Relaxed structures: Fe3Pt

In Fe3Pt, one Fe atom in 24 was replaced by In or Au. All runs used one cell of 32 atoms, in which the atoms and the lattice relaxed.

In substituting for Fe in Fe3Pt (Pm-3m), 1 in 24, spin-polarized, relaxed in PBEsol:
{"group": "P4/mmm", "cell": {"a": 7.376, "c": 7.414}, "sites": [["Fe", "1b", 0, 0, 0.5], ["Fe", "1c", 0.5, 0.5, 0], ["Fe", "1d", 0.5, 0.5, 0.5], ["Fe", "2e", 0, 0.5, 0.5], ["Fe", "2f", 0, 0.5, 0], ["Fe", "8s", 0, 0.2647, 0.2544], ["Fe", "8t", 0.2557, 0.5, 0.2535], ["In", "1a", 0, 0, 0], ["Pt", "4j", 0.2564, 0.2564, 0], ["Pt", "4k", 0.2504, 0.2504, 0.5]]}

In substituting for Fe in Fe3Pt (Pm-3m), 1 in 24, spin-polarized, relaxed in r2SCAN (doubtful: the cells may differ in a second way, such as a distortion that only some of them made, so their differences needn't come from the stated change):
{"group": "P4/mmm", "cell": {"a": 7.395, "c": 7.83}, "sites": [["Fe", "1b", 0, 0, 0.5], ["Fe", "1c", 0.5, 0.5, 0], ["Fe", "1d", 0.5, 0.5, 0.5], ["Fe", "2e", 0, 0.5, 0.5], ["Fe", "2f", 0, 0.5, 0], ["Fe", "8s", 0, 0.2665, 0.253], ["Fe", "8t", 0.2562, 0.5, 0.2531], ["In", "1a", 0, 0, 0], ["Pt", "4j", 0.2571, 0.2571, 0], ["Pt", "4k", 0.2499, 0.2499, 0.5]]}

In substituting for Fe in Fe3Pt (Pm-3m), 1 in 24, spin-polarized, relaxed in HSE06 (doubtful: the cells may differ in a second way, such as a distortion that only some of them made, so their differences needn't come from the stated change):
{"group": "P4/mmm", "cell": {"a": 7.439, "c": 8.002}, "sites": [["Fe", "1b", 0, 0, 0.5], ["Fe", "1c", 0.5, 0.5, 0], ["Fe", "1d", 0.5, 0.5, 0.5], ["Fe", "2e", 0, 0.5, 0.5], ["Fe", "2f", 0, 0.5, 0], ["Fe", "8s", 0, 0.266, 0.2524], ["Fe", "8t", 0.2564, 0.5, 0.2531], ["In", "1a", 0, 0, 0], ["Pt", "4j", 0.2564, 0.2564, 0], ["Pt", "4k", 0.2487, 0.2487, 0.5]]}

Au substituting for Fe in Fe3Pt (Pm-3m), 1 in 24, spin-polarized, relaxed in PBEsol:
{"group": "P4/mmm", "cell": {"a": 7.389, "c": 7.37}, "sites": [["Au", "1a", 0, 0, 0], ["Fe", "1b", 0, 0, 0.5], ["Fe", "1c", 0.5, 0.5, 0], ["Fe", "1d", 0.5, 0.5, 0.5], ["Fe", "2e", 0, 0.5, 0.5], ["Fe", "2f", 0, 0.5, 0], ["Fe", "8s", 0, 0.26, 0.2511], ["Fe", "8t", 0.2541, 0.5, 0.2531], ["Pt", "4j", 0.2562, 0.2562, 0], ["Pt", "4k", 0.2494, 0.2494, 0.5]]}

Au substituting for Fe in Fe3Pt (Pm-3m), 1 in 24, spin-polarized, relaxed in r2SCAN (doubtful: the cells may differ in a second way, such as a distortion that only some of them made, so their differences needn't come from the stated change):
{"group": "P4/mmm", "cell": {"a": 7.435, "c": 7.706}, "sites": [["Au", "1a", 0, 0, 0], ["Fe", "1b", 0, 0, 0.5], ["Fe", "1c", 0.5, 0.5, 0], ["Fe", "1d", 0.5, 0.5, 0.5], ["Fe", "2e", 0, 0.5, 0.5], ["Fe", "2f", 0, 0.5, 0], ["Fe", "8s", 0, 0.2622, 0.2482], ["Fe", "8t", 0.2555, 0.5, 0.2538], ["Pt", "4j", 0.2567, 0.2567, 0], ["Pt", "4k", 0.2481, 0.2481, 0.5]]}

Au substituting for Fe in Fe3Pt (Pm-3m), 1 in 24, spin-polarized, relaxed in HSE06 (doubtful: the cells may differ in a second way, such as a distortion that only some of them made, so their differences needn't come from the stated change):
{"group": "P4/mmm", "cell": {"a": 7.449, "c": 7.927}, "sites": [["Au", "1a", 0, 0, 0], ["Fe", "1b", 0, 0, 0.5], ["Fe", "1c", 0.5, 0.5, 0], ["Fe", "1d", 0.5, 0.5, 0.5], ["Fe", "2e", 0, 0.5, 0.5], ["Fe", "2f", 0, 0.5, 0], ["Fe", "8s", 0, 0.263, 0.2477], ["Fe", "8t", 0.2569, 0.5, 0.2539], ["Pt", "4j", 0.2571, 0.2571, 0], ["Pt", "4k", 0.2473, 0.2473, 0.5]]}
